Relaxed structures: ScInY2O6

Biaxial strain was applied to ScInY2O6 in the (10-10) plane. Positive strain is tensile. The atoms and the rest of the lattice relaxed, so that the only stress is the imposed one.

ScInY2O6 (R3), -1% biaxial strain in the (10-10) plane, relaxed in PBEsol (VASP):
10
Lattice="2.7649 -4.7988 1.631 -2.7649 -4.7988 1.6309 0 -4.7949 -3.2505" pbc="T T T"
O 0.947 -8.414 -1.875
O -1.163 -6.049 -1.517
O 1.884 -6.05 -0.274
Sc 0.002 -12.304 0.017
Y 0.007 -9.158 0.001
In -0.004 -5.129 0.012
Y -0.006 -1.982 -0.007
O -2.077 -8.41 0.105
O 1.111 -8.418 1.788
O -0.701 -6.049 1.807

ScInY2O6 (R3), -2% biaxial strain in the (10-10) plane, relaxed in PBEsol (VASP):
10
Lattice="2.737 -4.751 1.648 -2.7369 -4.751 1.6478 -0.0001 -4.7452 -3.2787" pbc="T T T"
O 0.932 -8.333 -1.895
O -1.14 -5.99 -1.528
O 1.868 -5.992 -0.281
Sc 0.004 -12.184 0.029
Y 0.015 -9.051 -0.001
In -0.009 -5.083 0.021
Y -0.013 -1.949 -0.014
O -2.064 -8.324 0.112
O 1.092 -8.34 1.81
O -0.685 -5.989 1.832

ScInY2O6 (R3), -3% biaxial strain in the (10-10) plane, relaxed in PBEsol (VASP):
10
Lattice="2.7091 -4.7031 1.6653 -2.709 -4.7031 1.6651 -0.0001 -4.6955 -3.3081" pbc="T T T"
O 0.917 -8.252 -1.915
O -1.118 -5.932 -1.539
O 1.852 -5.935 -0.287
Sc 0.006 -12.064 0.04
Y 0.024 -8.943 -0.004
In -0.014 -5.038 0.03
Y -0.021 -1.916 -0.021
O -2.051 -8.239 0.118
O 1.072 -8.261 1.831
O -0.67 -5.928 1.857

ScInY2O6 (R3), -3% biaxial strain in the (10-10) plane, other dimensions held, relaxed in PBEsol (VASP):
10
Lattice="2.7091 -4.7006 1.6125 -2.7091 -4.7006 1.6125 0 -4.7006 -3.2249" pbc="T T T"
O 0.927 -8.255 -1.878
O -1.134 -5.936 -1.5
O 1.845 -5.935 -0.289
Sc 0.003 -12.06 0.011
Y 0.013 -8.941 -0.009
In -0.007 -5.032 0.012
Y -0.011 -1.911 -0.013
O -2.052 -8.249 0.102
O 1.086 -8.258 1.775
O -0.671 -5.931 1.79
